Crystal record: Cs2Na2Sb2O5 (Cm)

The starting structure is that of Cs4Sb2O5 (Cm), with half of the Cs replaced by Na in one ordered arrangement.

Method
PBE: plane-wave DFT (VASP), gave the structure
HSE06@PBE: hybrid DFT (GPAW), at the PBE geometry
MACE-MPA-0: machine-learned potential, relaxed for itself

Computing times, on virtual CPUs of a shared server
Method | k-points | One run
PBE (VASP) | 5×5×3 | not given
HSE06@PBE (GPAW) | 3×3×2 | 2.9 min on 6 CPUs
MACE-MPA-0 | n/a | under 1 s on 1 CPU
One run is the wall time to compute the 11-atom cell from scratch, at fixed geometry with those k-points, plus any analysis of its bands, orbitals and charges, which differs between methods.

The HSE06@PBE k-mesh misses a band edge, which was reached by a step of 0.16 eV along the PBE bands. In PBE, the conduction edge lies off the points of symmetry and was only roughly located, which at times puts the electron mass 10% or more off. In PBE, the valence edge lies off the points of symmetry and was only roughly located, which at times puts the hole mass 10% or more off.

Structure
data_Cs2Na2Sb2O5
_symmetry_space_group_name_H-M 'Cm'
_symmetry_Int_Tables_number 8
_cell_length_a 10.667
_cell_length_b 6.82
_cell_length_c 7.829
_cell_angle_alpha 90
_cell_angle_beta 93.08
_cell_angle_gamma 90
loop_
_atom_site_label
_atom_site_fract_x
_atom_site_fract_y
_atom_site_fract_z
O1 0.0299 0.2895 0.2452
O2 0.3506 0.2162 0.8168
O3 0.5406 0 0.6047
Na1 0.7297 0 0.7853
Na2 0.4119 0 0.0575
Sb1 0.6188 0 0.3637
Sb2 0.3518 0 0.653
Cs1 0.0607 0 0.9855
Cs2 0.9823 0 0.4975

Sb has 3 O at 1.93 to 2.10 Å.

Properties
Property | Method and value
Band gap (eV) | PBE gives 2.72, HSE06@PBE gives 3.74
Formation energy (eV/atom) | PBE gives −1.482, MACE-MPA-0 gives −1.588
Volume per atom (Å³) | PBE gives 25.85, MACE-MPA-0 gives 25.70
Bulk modulus (GPa) | MACE-MPA-0 gives 15
Harmonic-mean electron mass (m_e) | PBE gives 0.889
Harmonic-mean hole mass (m_e) | PBE gives 2.63

In PBE the gap is indirect; the valence edge is mainly O p; the conduction edge is mainly O p and Sb p.

Stability
At 0 K, MACE-MPA-0 finds a vibration that is very soft or unstable.